Relaxed structures: La3CuZrS7

Biaxial strain was applied to La3CuZrS7 in the (10-10) plane. Positive strain is tensile. The atoms and the rest of the lattice relaxed, so that the only stress is the imposed one.

La3CuZrS7 (P63), relaxed in HSE06:
{"group": "P6_3", "cell": {"a": 9.979, "c": 6.671}, "sites": [["Cu", "2a", 0, 0, 0.0964], ["La", "6c", 0.1594, 0.3636, 0.9738], ["S", "2b", "1/3", "2/3", 0.782], ["S", "6c", 0.0901, 0.5599, 0.2425], ["S", "6c", 0.116, 0.2586, 0.5615], ["Zr", "2b", "1/3", "2/3", 0.4135]]}

La3CuZrS7 (P63), -2.4% biaxial strain in the (10-10) plane, relaxed in HSE06:
{"group": "P2_1", "cell": {"a": 9.74, "b": 6.51, "c": 10.095, "beta": 118.78}, "sites": [["Cu", "2a", 0.0015, 0.0902, 0.004], ["La", "2a", 0.1637, 0.9752, 0.8015], ["La", "2a", 0.2069, 0.979, 0.3669], ["La", "2a", 0.3613, 0.4749, 0.1525], ["S", "2a", 0.0917, 0.2466, 0.5364], ["S", "2a", 0.117, 0.553, 0.853], ["S", "2a", 0.1391, 0.5578, 0.2502], ["S", "2a", 0.2626, 0.051, 0.1179], ["S", "2a", 0.3337, 0.7893, 0.6628], ["S", "2a", 0.4444, 0.2453, 0.9182], ["S", "2a", 0.4748, 0.2465, 0.5664], ["Zr", "2a", 0.3379, 0.4164, 0.6775]]}

La3CuZrS7 (P63), -2.4% biaxial strain in the (10-10) plane, relaxed in PBEsol:
{"group": "P2_1", "cell": {"a": 9.743, "b": 6.215, "c": 10.091, "beta": 118.78}, "sites": [["Cu", "2a", 0.0005, 0.0612, 0.0021], ["La", "2a", 0.1473, 0.9832, 0.7856], ["La", "2a", 0.2179, 0.9923, 0.3618], ["La", "2a", 0.3604, 0.4845, 0.14], ["S", "2a", 0.0875, 0.2581, 0.5232], ["S", "2a", 0.1064, 0.5355, 0.8462], ["S", "2a", 0.149, 0.5383, 0.2494], ["S", "2a", 0.2586, 0.0313, 0.104], ["S", "2a", 0.3342, 0.8086, 0.6609], ["S", "2a", 0.4355, 0.2515, 0.9177], ["S", "2a", 0.4817, 0.2568, 0.5708], ["Zr", "2a", 0.336, 0.424, 0.6758]]}

La3CuZrS7 (P63), -2.4% biaxial strain in the (10-10) plane, relaxed in r2SCAN:
{"group": "P2_1", "cell": {"a": 9.752, "b": 6.531, "c": 10.113, "beta": 118.77}, "sites": [["Cu", "2a", 0.0014, 0.0862, 0.0038], ["La", "2a", 0.1668, 0.9746, 0.8044], ["La", "2a", 0.2041, 0.9783, 0.3671], ["La", "2a", 0.3615, 0.4744, 0.1548], ["S", "2a", 0.0902, 0.2486, 0.5378], ["S", "2a", 0.1173, 0.5533, 0.856], ["S", "2a", 0.1362, 0.558, 0.2479], ["S", "2a", 0.2602, 0.0514, 0.1186], ["S", "2a", 0.3335, 0.7886, 0.6627], ["S", "2a", 0.4472, 0.2476, 0.9196], ["S", "2a", 0.4734, 0.248, 0.5638], ["Zr", "2a", 0.338, 0.4164, 0.6774]]}

La3CuZrS7 (P63), -1.2% biaxial strain in the (10-10) plane, relaxed in HSE06:
{"group": "P2_1", "cell": {"a": 9.859, "b": 6.59, "c": 10.04, "beta": 119.4}, "sites": [["Cu", "2a", 0.001, 0.0933, 0.0024], ["La", "2a", 0.1607, 0.9746, 0.7978], ["La", "2a", 0.2065, 0.9763, 0.3653], ["La", "2a", 0.3622, 0.4745, 0.1551], ["S", "2a", 0.0912, 0.2446, 0.5328], ["S", "2a", 0.1159, 0.5573, 0.8546], ["S", "2a", 0.141, 0.5599, 0.2538], ["S", "2a", 0.2608, 0.0562, 0.1166], ["S", "2a", 0.3335, 0.7857, 0.6647], ["S", "2a", 0.4418, 0.2436, 0.9141], ["S", "2a", 0.4728, 0.2445, 0.5637], ["Zr", "2a", 0.3359, 0.4148, 0.6724]]}

La3CuZrS7 (P63), -1.2% biaxial strain in the (10-10) plane, relaxed in PBEsol:
{"group": "P2_1", "cell": {"a": 9.863, "b": 6.291, "c": 10.041, "beta": 119.41}, "sites": [["Cu", "2a", 0.0005, 0.0673, 0.0015], ["La", "2a", 0.1462, 0.9828, 0.7847], ["La", "2a", 0.2173, 0.9871, 0.3618], ["La", "2a", 0.3609, 0.4832, 0.1425], ["S", "2a", 0.0882, 0.2543, 0.5224], ["S", "2a", 0.1055, 0.5405, 0.8477], ["S", "2a", 0.1495, 0.5422, 0.2518], ["S", "2a", 0.2573, 0.0383, 0.1046], ["S", "2a", 0.3335, 0.804, 0.6637], ["S", "2a", 0.4345, 0.2505, 0.9151], ["S", "2a", 0.4804, 0.2532, 0.5689], ["Zr", "2a", 0.3353, 0.4219, 0.6717]]}

La3CuZrS7 (P63), -1.2% biaxial strain in the (10-10) plane, relaxed in r2SCAN:
{"group": "P2_1", "cell": {"a": 9.872, "b": 6.611, "c": 10.055, "beta": 119.39}, "sites": [["Cu", "2a", 0.0009, 0.0896, 0.0022], ["La", "2a", 0.1619, 0.974, 0.799], ["La", "2a", 0.2051, 0.9756, 0.3654], ["La", "2a", 0.3625, 0.4736, 0.1562], ["S", "2a", 0.0897, 0.2468, 0.5333], ["S", "2a", 0.1156, 0.5575, 0.8568], ["S", "2a", 0.139, 0.5602, 0.2515], ["S", "2a", 0.2583, 0.0564, 0.1163], ["S", "2a", 0.3333, 0.785, 0.6645], ["S", "2a", 0.4435, 0.2456, 0.9153], ["S", "2a", 0.4722, 0.246, 0.5618], ["Zr", "2a", 0.3359, 0.415, 0.6723]]}

La3CuZrS7 (P63), +1.2% biaxial strain in the (10-10) plane, relaxed in HSE06:
{"group": "P2_1", "cell": {"a": 9.904, "b": 6.75, "c": 9.904, "beta": 118.69}, "sites": [["Cu", "2a", 0.0017, 0.9005, 0.9978], ["La", "2a", 0.1643, 0.5274, 0.3656], ["La", "2a", 0.1949, 0.5283, 0.8339], ["La", "2a", 0.3661, 0.0271, 0.1938], ["S", "2a", 0.0869, 0.2595, 0.5572], ["S", "2a", 0.1206, 0.9341, 0.2554], ["S", "2a", 0.1415, 0.9374, 0.8756], ["S", "2a", 0.256, 0.4334, 0.1377], ["S", "2a", 0.3337, 0.7216, 0.665], ["S", "2a", 0.4419, 0.2588, 0.5381], ["S", "2a", 0.4619, 0.259, 0.9127], ["Zr", "2a", 0.3291, 0.0877, 0.671]]}

La3CuZrS7 (P63), +1.2% biaxial strain in the (10-10) plane, relaxed in PBEsol:
{"group": "P2_1", "cell": {"a": 9.92, "b": 6.444, "c": 9.921, "beta": 118.78}, "sites": [["Cu", "2a", 0.0015, 0.5788, 0.9991], ["La", "2a", 0.1482, 0.9773, 0.7869], ["La", "2a", 0.2124, 0.9806, 0.3631], ["La", "2a", 0.3624, 0.4807, 0.1467], ["S", "2a", 0.0868, 0.2475, 0.5242], ["S", "2a", 0.1096, 0.5476, 0.8491], ["S", "2a", 0.1472, 0.5525, 0.2534], ["S", "2a", 0.2527, 0.0504, 0.1057], ["S", "2a", 0.3362, 0.7947, 0.6665], ["S", "2a", 0.4338, 0.2462, 0.9133], ["S", "2a", 0.4756, 0.2505, 0.5671], ["Zr", "2a", 0.3298, 0.4184, 0.6696]]}

La3CuZrS7 (P63), +1.2% biaxial strain in the (10-10) plane, relaxed in r2SCAN:
{"group": "P2_1", "cell": {"a": 9.921, "b": 6.772, "c": 9.921, "beta": 118.73}, "sites": [["Cu", "2a", 0.002, 0.5959, 0.9985], ["La", "2a", 0.1673, 0.9709, 0.8059], ["La", "2a", 0.1927, 0.9721, 0.3659], ["La", "2a", 0.3656, 0.4718, 0.1656], ["S", "2a", 0.0861, 0.243, 0.5382], ["S", "2a", 0.1236, 0.5629, 0.8609], ["S", "2a", 0.1358, 0.5668, 0.2537], ["S", "2a", 0.2531, 0.0661, 0.1201], ["S", "2a", 0.335, 0.7777, 0.6662], ["S", "2a", 0.4445, 0.2425, 0.9139], ["S", "2a", 0.4617, 0.243, 0.556], ["Zr", "2a", 0.3292, 0.4125, 0.6704]]}

La3CuZrS7 (P63), +2.4% biaxial strain in the (10-10) plane, relaxed in HSE06:
{"group": "P2_1", "cell": {"a": 9.812, "b": 6.83, "c": 9.816, "beta": 117.25}, "sites": [["Cu", "2a", 0.0048, 0.8996, 0.9946], ["La", "2a", 0.1747, 0.5286, 0.3701], ["La", "2a", 0.1786, 0.5299, 0.8227], ["La", "2a", 0.3696, 0.0286, 0.1748], ["S", "2a", 0.0813, 0.2603, 0.552], ["S", "2a", 0.1298, 0.9292, 0.2512], ["S", "2a", 0.1385, 0.937, 0.8615], ["S", "2a", 0.2519, 0.4293, 0.1306], ["S", "2a", 0.3356, 0.7245, 0.6645], ["S", "2a", 0.4453, 0.2607, 0.5545], ["S", "2a", 0.4493, 0.26, 0.9194], ["Zr", "2a", 0.3217, 0.0869, 0.6789]]}

La3CuZrS7 (P63), +2.4% biaxial strain in the (10-10) plane, other dimensions held, relaxed in HSE06:
{"group": "P2_1", "cell": {"a": 10.04, "b": 6.83, "c": 10.04, "beta": 118.82}, "sites": [["Cu", "2a", 0.0017, 0.5993, 0.9985], ["La", "2a", 0.161, 0.9723, 0.8002], ["La", "2a", 0.1999, 0.9725, 0.3652], ["La", "2a", 0.3642, 0.4725, 0.1587], ["S", "2a", 0.0927, 0.2383, 0.536], ["S", "2a", 0.1196, 0.5674, 0.8576], ["S", "2a", 0.1388, 0.5707, 0.2536], ["S", "2a", 0.2534, 0.07, 0.1168], ["S", "2a", 0.3349, 0.7752, 0.6668], ["S", "2a", 0.4372, 0.2387, 0.9087], ["S", "2a", 0.4656, 0.2385, 0.5635], ["Zr", "2a", 0.3306, 0.41, 0.6699]]}

La3CuZrS7 (P63), +2.4% biaxial strain in the (10-10) plane, other dimensions held, relaxed in PBEsol:
{"group": "P2_1", "cell": {"a": 10.043, "b": 6.52, "c": 10.043, "beta": 118.82}, "sites": [["Cu", "2a", 0.0012, 0.5809, 0.9989], ["La", "2a", 0.1461, 0.9774, 0.7857], ["La", "2a", 0.214, 0.9792, 0.3624], ["La", "2a", 0.3615, 0.4796, 0.1442], ["S", "2a", 0.0913, 0.2454, 0.5244], ["S", "2a", 0.1073, 0.5529, 0.8499], ["S", "2a", 0.1463, 0.557, 0.2503], ["S", "2a", 0.2503, 0.0552, 0.104], ["S", "2a", 0.3358, 0.7908, 0.6669], ["S", "2a", 0.4301, 0.2442, 0.9095], ["S", "2a", 0.4767, 0.2466, 0.5704], ["Zr", "2a", 0.3311, 0.416, 0.669]]}

La3CuZrS7 (P63), +2.4% biaxial strain in the (10-10) plane, other dimensions held, relaxed in r2SCAN:
{"group": "P2_1", "cell": {"a": 10.052, "b": 6.852, "c": 10.052, "beta": 118.82}, "sites": [["Cu", "2a", 0.0016, 0.5959, 0.9986], ["La", "2a", 0.1608, 0.9713, 0.7998], ["La", "2a", 0.1998, 0.9717, 0.3649], ["La", "2a", 0.3642, 0.4716, 0.1587], ["S", "2a", 0.0913, 0.2406, 0.5353], ["S", "2a", 0.1184, 0.5672, 0.8592], ["S", "2a", 0.1375, 0.5706, 0.2511], ["S", "2a", 0.251, 0.0698, 0.1155], ["S", "2a", 0.3349, 0.7748, 0.6667], ["S", "2a", 0.4382, 0.2406, 0.9095], ["S", "2a", 0.4659, 0.2406, 0.562], ["Zr", "2a", 0.3307, 0.4105, 0.6695]]}
